Relaxed structures: LaAu4ZnAl2

One point defect at a time was put into LaAu4ZnAl2: Al vacancy; Al-on-Au antisite (4-fold site). The perfect cell has 32 atoms. Its lattice was held, and the atoms relaxed.

LaAu4ZnAl2 (R-3m), relaxed in r2SCAN+SOC:
{"group": "R-3m", "cell": {"a": 4.389, "c": 27.562}, "sites": [["Al", "6c", 0, 0, 0.238], ["Au", "6c", 0, 0, 0.1339], ["Au", "6c", 0, 0, 0.402], ["La", "3a", 0, 0, 0], ["Zn", "3b", 0, 0, 0.5]]}

A neutral Al vacancy in LaAu4ZnAl2 (R-3m), 32-atom cell, relaxed in r2SCAN:
{"group": "R3m", "cell": {"a": 8.81, "c": 27.528}, "sites": [["Al", "3a", 0, 0, 0.2412], ["Al", "9b", 0.0007, 0.5003, 0.7632], ["Al", "9b", 0.1669, 0.3337, 0.5703], ["Au", "3a", 0, 0, 0.1404], ["Au", "3a", 0, 0, 0.4013], ["Au", "3a", 0, 0, 0.5981], ["Au", "3a", 0, 0, 0.8673], ["Au", "9b", 0.0006, 0.5003, 0.1313], ["Au", "9b", 0.0021, 0.501, 0.8661], ["Au", "9b", 0.1668, 0.3337, 0.9315], ["Au", "9b", 0.1702, 0.3404, 0.7353], ["La", "3a", 0, 0, 0.0002], ["La", "9b", 0.1675, 0.335, 0.334], ["Zn", "3a", 0, 0, 0.5002], ["Zn", "9b", 0.0108, 0.5054, 0.4987]]}

A neutral Al vacancy in LaAu4ZnAl2 (R-3m), 32-atom cell, relaxed in PBEsol:
{"group": "R3m", "cell": {"a": 8.786, "c": 27.018}, "sites": [["Al", "3a", 0, 0, 0.2423], ["Al", "9b", 0, 0.5, 0.2384], ["Al", "9b", 0.0012, 0.5006, 0.7615], ["Au", "3a", 0, 0, 0.1395], ["Au", "3a", 0, 0, 0.4002], ["Au", "3a", 0, 0, 0.5981], ["Au", "3a", 0, 0, 0.8685], ["Au", "9b", 0.0018, 0.5009, 0.8659], ["Au", "9b", 0.1669, 0.3337, 0.9322], ["Au", "9b", 0.167, 0.3341, 0.4641], ["Au", "9b", 0.168, 0.3361, 0.7351], ["La", "3a", 0, 0, 0.0008], ["La", "9b", 0.168, 0.3359, 0.3339], ["Zn", "3a", 0, 0, 0.4994], ["Zn", "9b", 0.0105, 0.5053, 0.4991]]}

A neutral Al vacancy in LaAu4ZnAl2 (R-3m), 32-atom cell, relaxed in r2SCAN+SOC:
{"group": "R3m", "cell": {"a": 8.777, "c": 27.562}, "sites": [["Al", "3a", 0, 0, 0.2577], ["Al", "9b", 0.1678, 0.3357, 0.0705], ["Al", "9b", 0.1686, 0.3373, 0.5972], ["Au", "3a", 0, 0, 0.0986], ["Au", "3a", 0, 0, 0.3582], ["Au", "3a", 0, 0, 0.6244], ["Au", "3a", 0, 0, 0.9013], ["Au", "9b", 0.0031, 0.5016, 0.9025], ["Au", "9b", 0.0078, 0.5039, 0.0971], ["Au", "9b", 0.1679, 0.3357, 0.7039], ["Au", "9b", 0.168, 0.3361, 0.9687], ["La", "3a", 0, 0, 0.5001], ["La", "9b", 0.0018, 0.5009, 0.4991], ["Zn", "3a", 0, 0, 0.9994], ["Zn", "9b", 0.1767, 0.3534, 0.3345]]}

A neutral Al-on-Au antisite (4-fold site) in LaAu4ZnAl2 (R-3m), 32-atom cell, relaxed in r2SCAN:
{"group": "R3m", "cell": {"a": 8.81, "c": 27.528}, "sites": [["Al", "3a", 0, 0, 0.0921], ["Al", "3a", 0, 0, 0.2554], ["Al", "3a", 0, 0, 0.7328], ["Al", "9b", 0.1688, 0.3376, 0.5974], ["Al", "9b", 0.1759, 0.3518, 0.0715], ["Au", "3a", 0, 0, 0.3578], ["Au", "3a", 0, 0, 0.6269], ["Au", "3a", 0, 0, 0.8985], ["Au", "9b", 0.0022, 0.5011, 0.9026], ["Au", "9b", 0.1671, 0.3342, 0.4328], ["Au", "9b", 0.1691, 0.3382, 0.9673], ["Au", "9b", 0.1765, 0.3531, 0.7073], ["La", "3a", 0, 0, 0.5018], ["La", "9b", 0.1668, 0.3337, 0.8331], ["Zn", "3a", 0, 0, 0.9946], ["Zn", "9b", 0.1757, 0.3513, 0.3347]]}

A neutral Al-on-Au antisite (4-fold site) in LaAu4ZnAl2 (R-3m), 32-atom cell, relaxed in PBEsol:
{"group": "R3m", "cell": {"a": 8.786, "c": 27.018}, "sites": [["Al", "3a", 0, 0, 0.0934], ["Al", "3a", 0, 0, 0.255], ["Al", "3a", 0, 0, 0.7354], ["Al", "9b", 0.1685, 0.3371, 0.595], ["Al", "9b", 0.1748, 0.3496, 0.0734], ["Au", "3a", 0, 0, 0.3598], ["Au", "3a", 0, 0, 0.6301], ["Au", "3a", 0, 0, 0.8971], ["Au", "9b", 0.0002, 0.5001, 0.9022], ["Au", "9b", 0.1681, 0.3363, 0.4337], ["Au", "9b", 0.1694, 0.3388, 0.967], ["Au", "9b", 0.1761, 0.3522, 0.7052], ["La", "3a", 0, 0, 0.5016], ["La", "9b", 0.1678, 0.3357, 0.833], ["Zn", "3a", 0, 0, 0.9939], ["Zn", "9b", 0.1732, 0.3464, 0.335]]}

A neutral Al-on-Au antisite (4-fold site) in LaAu4ZnAl2 (R-3m), 32-atom cell, relaxed in r2SCAN+SOC:
{"group": "R3m", "cell": {"a": 8.777, "c": 27.562}, "sites": [["Al", "3a", 0, 0, 0.2455], ["Al", "3a", 0, 0, 0.4075], ["Al", "3a", 0, 0, 0.7683], ["Al", "9b", 0.0048, 0.5024, 0.2354], ["Al", "9b", 0.0211, 0.5106, 0.763], ["Au", "3a", 0, 0, 0.1443], ["Au", "3a", 0, 0, 0.6004], ["Au", "3a", 0, 0, 0.8755], ["Au", "9b", 0.0003, 0.5002, 0.4008], ["Au", "9b", 0.0043, 0.5022, 0.8662], ["Au", "9b", 0.0201, 0.5101, 0.1242], ["Au", "9b", 0.168, 0.336, 0.9304], ["La", "3a", 0, 0, 0.9986], ["La", "9b", 0.1675, 0.3349, 0.3332], ["Zn", "3a", 0, 0, 0.5044], ["Zn", "9b", 0.0216, 0.5108, 0.4986]]}
